ReSn2S2Se4 (P3m1)

This crystal was derived from TaMo2S2Se4 (P3m1) by replacing Mo by Ti, then replacing Ta by Re, then replacing Ti by Sn.

The geometry is from r2SCAN+rVV10 (VASP, 500 eV cutoff) under symmetry constraints. Single-point runs followed with the hybrid HSE06 (VASP) and TASK (VASP). Values from rev-vdW-DF2 (VASP) follow a separate relaxation.

Computing times, on virtual CPUs of a shared Intel Xeon server
Method | k-points | One run
r2SCAN+rVV10 (VASP) | 11×11×2 | 3.3 min on 6 CPUs
rev-vdW-DF2 (VASP) | 11×11×2 | 2.5 min on 8 CPUs
TASK (VASP) | 11×11×2 | 34 min on 1 CPU
HSE06 (VASP) | 10×10×2 | 16 min on 16 CPUs
One run is the wall time to compute the 9-atom cell from scratch, at fixed geometry with those k-points, plus any analysis of its bands, orbitals and charges, which differs between methods. HSE06 (VASP) takes its exact exchange from every second k-point along each axis.

A machine-learned potential finds that this structure, once disturbed, distorts and gains at least 18 meV per atom. The formation energy's elemental references include the S8 molecule. HSE06 tends to make a metal's bands too wide and its moments too large, so a GGA is often nearer to measurement. TASK is a meta-GGA for band gaps, whose exchange depends strongly on the kinetic energy density, with LDA correlation. The density of states is a broadened average over interpolated bands, and can be 20% or more from the value at the Fermi level itself.

Property | r2SCAN+rVV10 | HSE06 | rev-vdW-DF2 | TASK
Formation energy (eV/atom) | −0.109 | n/a | −0.077 | n/a
Volume per atom (Å³) | 23.49 | n/a | 23.07 | n/a
Density of states at E_F (states/eV per atom) | 0.31 | 0.17 | 0.43 | 0.23

It has no band gap in r2SCAN+rVV10, and the states at the Fermi level are mainly Re d and Se p. It has none in HSE06 either.

The crystal is trigonal, P3m1 (No. 156), with a = 3.576 Å, c = 19.086 Å. Its sites are S 1b (1/3, 2/3, 0.0686), 1b (1/3, 2/3, 0.9256); Se 1a (0, 0, 0.5877), 1a (0, 0, 0.7701), 1b (1/3, 2/3, 0.2568), 1b (1/3, 2/3, 0.4394); Sn 1a (0, 0, 0.3480), 1b (1/3, 2/3, 0.6790); Re 1a (0, 0, 0.9972).